Relaxed structures: Nb3V

A uniaxial stress strained Nb3V along [001]. Positive strain is tensile. The atoms and the rest of the lattice relaxed, so that the only stress is the imposed one.

Nb3V (Cmcm), relaxed in r2SCAN (VASP):
{"group": "Cmcm", "cell": {"a": 8.834, "b": 9.398, "c": 3.249}, "sites": [["Nb", "4c", 0, 0.1291, 0.75], ["Nb", "8g", 0.2427, 0.3756, 0.75], ["V", "4c", 0, 0.3803, 0.25]]}

Nb3V (Cmcm), relaxed in BEEF-vdW (VASP):
{"group": "Cmcm", "cell": {"a": 9.068, "b": 9.263, "c": 3.252}, "sites": [["Nb", "4c", 0, 0.1295, 0.75], ["Nb", "8g", 0.2431, 0.3757, 0.75], ["V", "4c", 0, 0.3809, 0.25]]}

Nb3V (Cmcm), -1% uniaxial strain along [001], relaxed in r2SCAN (VASP):
{"group": "Cmcm", "cell": {"a": 8.973, "b": 9.321, "c": 3.216}, "sites": [["Nb", "4c", 0, 0.1295, 0.75], ["Nb", "8g", 0.2429, 0.3757, 0.75], ["V", "4c", 0, 0.3808, 0.25]]}

Nb3V (Cmcm), -1% uniaxial strain along [001], relaxed in PBEsol (VASP):
{"group": "Cmcm", "cell": {"a": 8.982, "b": 9.166, "c": 3.176}, "sites": [["Nb", "4c", 0, 0.1295, 0.75], ["Nb", "8g", 0.2434, 0.3757, 0.75], ["V", "4c", 0, 0.3806, 0.25]]}

Nb3V (Cmcm), -1% uniaxial strain along [001], relaxed in BEEF-vdW (VASP):
{"group": "Cmcm", "cell": {"a": 9.116, "b": 9.279, "c": 3.219}, "sites": [["Nb", "4c", 0, 0.1298, 0.75], ["Nb", "8g", 0.2431, 0.3757, 0.75], ["V", "4c", 0, 0.3811, 0.25]]}

Nb3V (Cmcm), -2% uniaxial strain along [001], relaxed in r2SCAN (VASP):
{"group": "Cmcm", "cell": {"a": 9.072, "b": 9.292, "c": 3.184}, "sites": [["Nb", "4c", 0, 0.1298, 0.75], ["Nb", "8g", 0.2432, 0.3757, 0.75], ["V", "4c", 0, 0.3814, 0.25]]}

Nb3V (Cmcm), -2% uniaxial strain along [001], relaxed in PBEsol (VASP):
{"group": "Cmcm", "cell": {"a": 9.03, "b": 9.185, "c": 3.143}, "sites": [["Nb", "4c", 0, 0.1296, 0.75], ["Nb", "8g", 0.2434, 0.3757, 0.75], ["V", "4c", 0, 0.3808, 0.25]]}

Nb3V (Cmcm), -2% uniaxial strain along [001], relaxed in BEEF-vdW (VASP):
{"group": "Cmcm", "cell": {"a": 9.164, "b": 9.302, "c": 3.187}, "sites": [["Nb", "4c", 0, 0.1299, 0.75], ["Nb", "8g", 0.2432, 0.3757, 0.75], ["V", "4c", 0, 0.3814, 0.25]]}

Nb3V (Cmcm), -3% uniaxial strain along [001], relaxed in r2SCAN (VASP) (doubtful):
{"group": "Cmcm", "cell": {"a": 9.137, "b": 9.305, "c": 3.151}, "sites": [["Nb", "4c", 0, 0.13, 0.75], ["Nb", "8g", 0.2432, 0.3757, 0.75], ["V", "4c", 0, 0.3817, 0.25]]}

Nb3V (Cmcm), -3% uniaxial strain along [001], relaxed in PBEsol (VASP):
{"group": "Cmcm", "cell": {"a": 9.076, "b": 9.215, "c": 3.111}, "sites": [["Nb", "4c", 0, 0.1298, 0.75], ["Nb", "8g", 0.2434, 0.3757, 0.75], ["V", "4c", 0, 0.3811, 0.25]]}

Nb3V (Cmcm), -3% uniaxial strain along [001], relaxed in BEEF-vdW (VASP):
{"group": "Cmcm", "cell": {"a": 9.213, "b": 9.331, "c": 3.154}, "sites": [["Nb", "4c", 0, 0.1301, 0.75], ["Nb", "8g", 0.2432, 0.3757, 0.75], ["V", "4c", 0, 0.3817, 0.25]]}

Nb3V (Cmcm), -3% uniaxial strain along [001], other dimensions held, relaxed in r2SCAN (VASP):
{"group": "Cmcm", "cell": {"a": 8.836, "b": 9.396, "c": 3.151}, "sites": [["Nb", "4c", 0, 0.1297, 0.75], ["Nb", "8g", 0.2429, 0.3756, 0.75], ["V", "4c", 0, 0.3808, 0.25]]}

Nb3V (Cmcm), -3% uniaxial strain along [001], other dimensions held, relaxed in PBEsol (VASP):
{"group": "Cmcm", "cell": {"a": 8.933, "b": 9.154, "c": 3.111}, "sites": [["Nb", "4c", 0, 0.1297, 0.75], ["Nb", "8g", 0.2433, 0.3756, 0.75], ["V", "4c", 0, 0.3807, 0.25]]}

Nb3V (Cmcm), -3% uniaxial strain along [001], other dimensions held, relaxed in BEEF-vdW (VASP):
{"group": "Cmcm", "cell": {"a": 9.068, "b": 9.263, "c": 3.154}, "sites": [["Nb", "4c", 0, 0.1299, 0.75], ["Nb", "8g", 0.2431, 0.3756, 0.75], ["V", "4c", 0, 0.3812, 0.25]]}
